Relaxed structures: Mg6SnS4Te3

Biaxial strain was applied to Mg6SnS4Te3 in the (001) plane. Positive strain is tensile. Indices refer to the conventional cell of the ordered crystal (Immm). The atoms and the rest of the lattice relaxed, so that the only stress is the imposed one.

Mg6SnS4Te3 (Immm), unstable to distortion according to a learned potential, relaxed in PBEsol (VASP):
{"group": "Immm", "cell": {"a": 3.888, "b": 5.743, "c": 27.668}, "sites": [["Mg", "4i", 0, 0, 0.0803], ["Mg", "4i", 0, 0, 0.2049], ["Mg", "4i", 0, 0, 0.363], ["S", "4j", 0, 0.5, 0.0771], ["S", "4j", 0, 0.5, 0.3597], ["Sn", "2c", 0, 0, 0.5], ["Te", "2b", 0, 0.5, 0.5], ["Te", "4j", 0, 0.5, 0.214]]}

Mg6SnS4Te3 (Immm), -0.5% biaxial strain in the (001) plane, relaxed in PBEsol (VASP):
{"group": "Immm", "cell": {"a": 3.868, "b": 5.714, "c": 27.751}, "sites": [["Mg", "4i", 0, 0, 0.0802], ["Mg", "4i", 0, 0, 0.2047], ["Mg", "4i", 0, 0, 0.3629], ["S", "4j", 0, 0.5, 0.0772], ["S", "4j", 0, 0.5, 0.3598], ["Sn", "2c", 0, 0, 0.5], ["Te", "2b", 0, 0.5, 0.5], ["Te", "4j", 0, 0.5, 0.2141]]}

Mg6SnS4Te3 (Immm), +0.5% biaxial strain in the (001) plane, relaxed in PBEsol (VASP):
{"group": "Immm", "cell": {"a": 3.907, "b": 5.772, "c": 27.587}, "sites": [["Mg", "4i", 0, 0, 0.0803], ["Mg", "4i", 0, 0, 0.205], ["Mg", "4i", 0, 0, 0.363], ["S", "4j", 0, 0.5, 0.0771], ["S", "4j", 0, 0.5, 0.3597], ["Sn", "2c", 0, 0, 0.5], ["Te", "2b", 0, 0.5, 0.5], ["Te", "4j", 0, 0.5, 0.214]]}

Mg6SnS4Te3 (Immm), +1% biaxial strain in the (001) plane, relaxed in PBEsol (VASP):
{"group": "Immm", "cell": {"a": 3.927, "b": 5.8, "c": 27.51}, "sites": [["Mg", "4i", 0, 0, 0.0803], ["Mg", "4i", 0, 0, 0.2052], ["Mg", "4i", 0, 0, 0.3631], ["S", "4j", 0, 0.5, 0.0771], ["S", "4j", 0, 0.5, 0.3597], ["Sn", "2c", 0, 0, 0.5], ["Te", "2b", 0, 0.5, 0.5], ["Te", "4j", 0, 0.5, 0.2139]]}

Mg6SnS4Te3 (Immm), +1% biaxial strain in the (001) plane, other dimensions held, relaxed in PBEsol (VASP):
{"group": "Immm", "cell": {"a": 3.927, "b": 5.8, "c": 27.668}, "sites": [["Mg", "4i", 0, 0, 0.0804], ["Mg", "4i", 0, 0, 0.2051], ["Mg", "4i", 0, 0, 0.3631], ["S", "4j", 0, 0.5, 0.0772], ["S", "4j", 0, 0.5, 0.3597], ["Sn", "2c", 0, 0, 0.5], ["Te", "2b", 0, 0.5, 0.5], ["Te", "4j", 0, 0.5, 0.2139]]}
